Relaxed structures: Ru3As2

In Ru3As2, a fraction x of the Ru atoms was replaced by Os. Every composition used one cell of 15 atoms with 9 of these sites, and the atoms and the lattice relaxed.

OsRu8As6 (R-3), relaxed in PBEsol:
{"group": "R-3", "cell": {"a": 6.871, "c": 16.515}, "sites": [["As", "18f", 0.0004, 0.666, 0.9265], ["Os", "3a", 0, 0, 0], ["Ru", "6c", 0, 0, 0.3333], ["Ru", "18f", 0.0004, 0.6679, 0.1117]]}

Os5Ru4As6 (R3), relaxed in PBEsol:
{"group": "R3", "cell": {"a": 6.92, "c": 16.424}, "sites": [["As", "3a", 0, 0, 0.0732], ["As", "3a", 0, 0, 0.4072], ["As", "3a", 0, 0, 0.7395], ["As", "9b", 0.0002, 0.332, 0.5935], ["Os", "3a", 0, 0, 0.222], ["Os", "3a", 0, 0, 0.8883], ["Os", "9b", 0.0013, 0.6674, 0], ["Ru", "3a", 0, 0, 0.5554], ["Ru", "9b", 0, 0.334, 0.4446]]}

Os7Ru2As6 (R3), relaxed in PBEsol:
{"group": "R3", "cell": {"a": 6.943, "c": 16.394}, "sites": [["As", "3a", 0, 0, 0.2602], ["As", "3a", 0, 0, 0.5931], ["As", "3a", 0, 0, 0.9285], ["As", "9b", 0.0001, 0.6655, 0.7395], ["Os", "3a", 0, 0, 0.7784], ["Os", "9b", 0.0001, 0.6679, 0.8887], ["Os", "9b", 0.0018, 0.3341, 0.3334], ["Ru", "3a", 0, 0, 0.111], ["Ru", "3a", 0, 0, 0.4441]]}
